Relaxed structures: La2Ir3RhGe4

In La2Ir3RhGe4 at 5 GPa, every La atom was replaced by Nd or Sm. Each began in the structure of La2Ir3RhGe4, and the atoms and the lattice relaxed at 5 GPa within its symmetry.

Nd2Ir3RhGe4 (P-4m2), at 5 GPa, relaxed in r2SCAN (VASP):
{"group": "P-4m2", "cell": {"a": 4.219, "c": 9.985}, "sites": [["Ge", "1c", 0.5, 0.5, 0.5], ["Ge", "1d", 0, 0, 0.5], ["Ge", "2g", 0, 0.5, 0.8701], ["Ir", "1b", 0.5, 0.5, 0], ["Ir", "2g", 0, 0.5, 0.6285], ["Nd", "2g", 0, 0.5, 0.2548], ["Rh", "1a", 0, 0, 0]]}

Nd2Ir3RhGe4 (P-4m2), at 5 GPa, relaxed in PBEsol (VASP):
{"group": "P-4m2", "cell": {"a": 4.191, "c": 9.947}, "sites": [["Ge", "1c", 0.5, 0.5, 0.5], ["Ge", "1d", 0, 0, 0.5], ["Ge", "2g", 0, 0.5, 0.8696], ["Ir", "1b", 0.5, 0.5, 0], ["Ir", "2g", 0, 0.5, 0.6287], ["Nd", "2g", 0, 0.5, 0.2542], ["Rh", "1a", 0, 0, 0]]}
